Relaxed structures: Hg6SeSTe4

In Hg6SeSTe4, every Hg atom was replaced by Mg, Zn or Cd. Each began in the structure of Hg6SeSTe4, and the atoms and the lattice relaxed within its symmetry.

Hg6SeSTe4 (C2), relaxed in PBEsol (our DFT code):
{"group": "C2", "cell": {"a": 21.082, "b": 4.502, "c": 7.593, "beta": 110.07}, "sites": [["Hg", "4c", 0.0769, 0.324, 0.4201], ["Hg", "4c", 0.0788, 0.8276, 0.9119], ["Hg", "4c", 0.2488, 0.3508, 0.2511], ["S", "2b", 0, 0.9935, 0.5], ["Se", "2a", 0, 0.4756, 0], ["Te", "4c", 0.1623, 0.753, 0.3936], ["Te", "4c", 0.1641, 0.2602, 0.8898]]}

Hg6SeSTe4 (C2), relaxed in r2SCAN (our DFT code):
{"group": "C2", "cell": {"a": 21.522, "b": 4.678, "c": 7.87, "beta": 109.51}, "sites": [["Hg", "4c", 0.0776, 0.3507, 0.4442], ["Hg", "4c", 0.0802, 0.8466, 0.9394], ["Hg", "4c", 0.249, 0.3112, 0.2513], ["S", "2b", 0, 0.0281, 0.5], ["Se", "2a", 0, 0.5045, 0], ["Te", "4c", 0.1641, 0.7353, 0.4092], ["Te", "4c", 0.1656, 0.2399, 0.907]]}

Hg6SeSTe4 (C2), relaxed in optPBE-vdW (VASP):
{"group": "C2", "cell": {"a": 21.786, "b": 4.716, "c": 7.973, "beta": 109.83}, "sites": [["Hg", "4c", 0.0772, 0.3454, 0.4382], ["Hg", "4c", 0.0799, 0.843, 0.9328], ["Hg", "4c", 0.249, 0.3164, 0.2515], ["S", "2b", 0, 0.0179, 0.5], ["Se", "2a", 0, 0.4955, 0], ["Te", "4c", 0.1634, 0.7415, 0.4047], ["Te", "4c", 0.1653, 0.2471, 0.9023]]}

Hg6SeSTe4 (C2), relaxed in r2SCAN+rVV10 (our DFT code):
{"group": "C2", "cell": {"a": 21.299, "b": 4.545, "c": 7.686, "beta": 109.73}, "sites": [["Hg", "4c", 0.0767, 0.3374, 0.4308], ["Hg", "4c", 0.0789, 0.8356, 0.9233], ["Hg", "4c", 0.2486, 0.3351, 0.2514], ["S", "2b", 0, 0.0037, 0.5], ["Se", "2a", 0, 0.4834, 0], ["Te", "4c", 0.1629, 0.747, 0.3998], ["Te", "4c", 0.1647, 0.2513, 0.8966]]}

Hg6SeSTe4 (C2), relaxed in LDA (SIESTA) (doubtful: it relaxed to a cell whose proportions differ from the given one's by over 8%):
{"group": "C2", "cell": {"a": 21.102, "b": 4.322, "c": 7.34, "beta": 110.12}, "sites": [["Hg", "4c", 0.0756, 0.3223, 0.4046], ["Hg", "4c", 0.0758, 0.8187, 0.8852], ["Hg", "4c", 0.2482, 0.3424, 0.2517], ["S", "2b", 0, 0.963, 0.5], ["Se", "2a", 0, 0.444, 0], ["Te", "4c", 0.1617, 0.7816, 0.3737], ["Te", "4c", 0.1638, 0.2815, 0.8702]]}

Mg6SeSTe4 (C2/m), relaxed in HSE06 (our DFT code):
{"group": "C2/m", "cell": {"a": 21.088, "b": 4.057, "c": 7.025, "beta": 109.43}, "sites": [["Mg", "4i", 0.0735, 0, 0.7329], ["Mg", "4i", 0.0749, 0.5, 0.25], ["Mg", "4i", 0.2489, 0, 0.2425], ["S", "2d", 0, 0.5, 0.5], ["Se", "2a", 0, 0, 0], ["Te", "4i", 0.1612, 0.5, 0.9937], ["Te", "4i", 0.1635, 0, 0.4977]]}

Mg6SeSTe4 (C2/m), relaxed in PBEsol (our DFT code):
{"group": "C2/m", "cell": {"a": 21.003, "b": 4.043, "c": 7.0, "beta": 109.43}, "sites": [["Mg", "4i", 0.0733, 0, 0.7324], ["Mg", "4i", 0.0748, 0.5, 0.2501], ["Mg", "4i", 0.2489, 0, 0.242], ["S", "2d", 0, 0.5, 0.5], ["Se", "2a", 0, 0, 0], ["Te", "4i", 0.1608, 0.5, 0.9935], ["Te", "4i", 0.1637, 0, 0.4978]]}

Mg6SeSTe4 (C2/m), relaxed in r2SCAN (our DFT code):
{"group": "C2/m", "cell": {"a": 21.143, "b": 4.068, "c": 7.045, "beta": 109.43}, "sites": [["Mg", "4i", 0.0737, 0, 0.7335], ["Mg", "4i", 0.075, 0.5, 0.2495], ["Mg", "4i", 0.2489, 0, 0.2432], ["S", "2d", 0, 0.5, 0.5], ["Se", "2a", 0, 0, 0], ["Te", "4i", 0.1614, 0.5, 0.9939], ["Te", "4i", 0.1633, 0, 0.4975]]}

Mg6SeSTe4 (C2/m), relaxed in r2SCAN+rVV10 (our DFT code):
{"group": "C2/m", "cell": {"a": 21.066, "b": 4.053, "c": 7.019, "beta": 109.43}, "sites": [["Mg", "4i", 0.0736, 0, 0.7334], ["Mg", "4i", 0.0749, 0.5, 0.2494], ["Mg", "4i", 0.2489, 0, 0.2432], ["S", "2d", 0, 0.5, 0.5], ["Se", "2a", 0, 0, 0], ["Te", "4i", 0.1613, 0.5, 0.9938], ["Te", "4i", 0.1634, 0, 0.4976]]}

Zn6SeSTe4 (I222), relaxed in PBEsol (our DFT code):
{"group": "I222", "cell": {"a": 4.209, "b": 7.041, "c": 18.554}, "sites": [["S", "2d", 0, 0.5, 0], ["Se", "2b", 0, 0.5, 0.5], ["Te", "8k", 0.2446, 0.2464, 0.3384], ["Zn", "4j", 0, 0.5, 0.251], ["Zn", "8k", 0.2415, 0.2583, 0.0744]]}

Zn6SeSTe4 (I222), relaxed in r2SCAN (our DFT code):
{"group": "I222", "cell": {"a": 4.237, "b": 7.097, "c": 18.831}, "sites": [["S", "2c", 0, 0, 0.5], ["Se", "2a", 0, 0, 0], ["Te", "8k", 0.2455, 0.2532, 0.1618], ["Zn", "4i", 0, 0, 0.2492], ["Zn", "8k", 0.2419, 0.2421, 0.4253]]}

Zn6SeSTe4 (I222), relaxed in r2SCAN+rVV10 (our DFT code):
{"group": "I222", "cell": {"a": 4.212, "b": 7.059, "c": 18.751}, "sites": [["S", "2c", 0, 0, 0.5], ["Se", "2a", 0, 0, 0], ["Te", "8k", 0.2456, 0.2531, 0.1618], ["Zn", "4i", 0, 0, 0.2491], ["Zn", "8k", 0.2422, 0.242, 0.4254]]}

Cd6SeSTe4 (started in C2), relaxed in PBEsol (our DFT code) (doubtful: it relaxed to a cell whose proportions differ from the given one's by over 8%):
{"group": "I222", "cell": {"a": 4.491, "b": 7.456, "c": 20.002}, "sites": [["Cd", "4j", 0, 0.5, 0.2514], ["Cd", "8k", 0.2425, 0.2572, 0.0752], ["S", "2d", 0, 0.5, 0], ["Se", "2b", 0, 0.5, 0.5], ["Te", "8k", 0.2446, 0.2455, 0.3388]]}

Cd6SeSTe4 (C2), relaxed in r2SCAN (our DFT code):
{"group": "C2", "cell": {"a": 21.727, "b": 4.52, "c": 7.523, "beta": 110.25}, "sites": [["Cd", "4c", 0.0753, 0.2428, 0.3322], ["Cd", "4c", 0.0753, 0.7569, 0.8181], ["Cd", "4c", 0.2489, 0.5002, 0.2489], ["S", "2b", 0, 0.0001, 0.5], ["Se", "2a", 0, 0.5001, 0], ["Te", "4c", 0.1614, 0.2545, 0.9078], ["Te", "4c", 0.1614, 0.7454, 0.4152]]}

Cd6SeSTe4 (C2), held on the lattice of Hg6SeSTe4, relaxed in HSE06 (our DFT code):
{"group": "C2", "cell": {"a": 21.419, "b": 4.821, "c": 7.889, "beta": 108.2}, "sites": [["Cd", "4c", 0.0755, 0.7696, 0.8251], ["Cd", "4c", 0.0764, 0.2515, 0.3403], ["Cd", "4c", 0.2488, 0.4904, 0.2483], ["S", "2b", 0, 0.9986, 0.5], ["Se", "2a", 0, 0.4951, 0], ["Te", "4c", 0.1611, 0.7409, 0.4175], ["Te", "4c", 0.1613, 0.2507, 0.9094]]}

Cd6SeSTe4 (C2), held on the lattice of Hg6SeSTe4, relaxed in PBEsol (our DFT code):
{"group": "C2", "cell": {"a": 21.07, "b": 4.511, "c": 7.592, "beta": 109.98}, "sites": [["Cd", "4c", 0.0747, 0.2421, 0.3277], ["Cd", "4c", 0.0748, 0.7575, 0.8134], ["Cd", "4c", 0.2485, 0.5007, 0.2485], ["S", "2b", 0, 0, 0.5], ["Se", "2a", 0, 0.5006, 0], ["Te", "4c", 0.1614, 0.744, 0.4186], ["Te", "4c", 0.1615, 0.2554, 0.9093]]}

Cd6SeSTe4 (C2), held on the lattice of Hg6SeSTe4, relaxed in r2SCAN (our DFT code):
{"group": "C2", "cell": {"a": 21.511, "b": 4.684, "c": 7.864, "beta": 109.45}, "sites": [["Cd", "4c", 0.0751, 0.7614, 0.8171], ["Cd", "4c", 0.0752, 0.2452, 0.3312], ["Cd", "4c", 0.2487, 0.4975, 0.2485], ["S", "2b", 0, 0.9975, 0.5], ["Se", "2a", 0, 0.4971, 0], ["Te", "4c", 0.1615, 0.744, 0.4177], ["Te", "4c", 0.1616, 0.2545, 0.9091]]}
